Crystal record: SrGd2Ta2O9 (Cmc21)

The starting structure is that of SrSm2Nb2O9 (Cmc21), with Sm replaced by Gd, and Nb replaced by Ta.

Method
VASP relaxed the atoms and the lattice in PBE+U, with PBE PAW potentials (O, Sr_sv, Gd, Ta_pv), a 520 eV cutoff, Gaussian smearing of 0.05 eV, U = 6 eV on Gd f and 4×4×4 k-points along the computed cell's own vectors. The spins are collinear and spin–orbit coupling is left out, so no moment has an orbital part. An atom's moment is the part within a sphere round it, so the atoms' moments needn't add up to the cell's. In a test, a search of spin orders like the one below ended with antiparallel spins for three in four known antiferromagnets, and with parallel ones for seven in eight ferromagnets.

Computing times, on virtual CPUs of a shared Intel Xeon server
Method | k-points | Work | Runs | Total CPU time
PBE+U (VASP) | 4×4×4 | 1 cell of 28 atoms, relaxed | 5 | 14 h
A total includes any relaxation, mostly from another method's geometry, and further runs for band edges, spin states, other properties or references, whose cells and meshes can differ.

The PBE+U formation energy is against the pure elements, each relaxed by the same method. It includes the fitted corrections of Wang et al. (2021) that the Materials Project uses: −0.687 eV for each O. In a test on known compounds, such values lay typically 0.05 eV per atom from measured enthalpies, and over 0.18 in one case of ten. It doesn't show whether the crystal is stable against other compounds.

Results
Property | Method and value
Net spin moment of the 28-atom cell | PBE+U gives 0.00 μB
Formation energy | PBE+U gives −3.608 eV/atom
Volume | PBE+U gives 14.10 Å³ per atom

In PBE+U the state given has antiparallel spins that cancel, and a gap at the computed k-points. Its spins started with sizes of 7 μB on Gd. The crystal was first relaxed from a start with parallel spins, and two other patterns of signs were then tried at that geometry. The lower lay 1 meV per atom of Gd below the first state, so it was relaxed in its turn and is the one given. The first had parallel spins, with a net moment of 28.00 μB for this cell. So small a difference leaves the true order open. The relaxation kept the symmetry of the atoms and their starting spins. Any distortions of under 0.02 Å were then averaged out.

Structure
The crystal is orthorhombic (Cmc21). Its 28-atom cell in fractional coordinates:
a, b, c = 5.555, 5.638, 12.912 Å; α, β, γ = 90°, 102.42°, 90°
O 0.309 0.6174 0
O 0.691 0.1174 0
O 0.2895 0.6116 0.3084
O 0.7105 0.1116 0.6916
O 0.0189 0.1116 0.3084
O 0.9811 0.6116 0.6916
O 0.7352 0.2275 0.4805
O 0.2648 0.7275 0.5195
O 0.7453 0.7275 0.4805
O 0.2547 0.2275 0.5195
O 0.0815 0.3453 0.1284
O 0.9185 0.8453 0.8716
O 0.0469 0.8453 0.1284
O 0.9531 0.3453 0.8716
O 0.4346 0.384 0.8191
O 0.5654 0.884 0.1809
O 0.3845 0.884 0.8191
O 0.6155 0.384 0.1809
Sr 0.2478 0.0854 0
Sr 0.7522 0.5854 0
Gd 0.5811 0.468 0.589
Gd 0.4189 0.968 0.411
Gd 0.008 0.968 0.589
Gd 0.992 0.468 0.411
Ta 0.3292 0.5973 0.1675
Ta 0.6708 0.0973 0.8325
Ta 0.8383 0.0973 0.1675
Ta 0.1617 0.5973 0.8325

Spin moments in μB, in the same order of atoms:
PBE+U: 0.00 0.00 0.00 0.00 0.00 0.00 0.00 0.00 0.00 0.00 0.00 0.00 0.00 0.00 0.00 0.00 0.00 0.00 0.00 0.00 6.84 −6.84 −6.84 6.84 0.00 0.00 0.00 0.00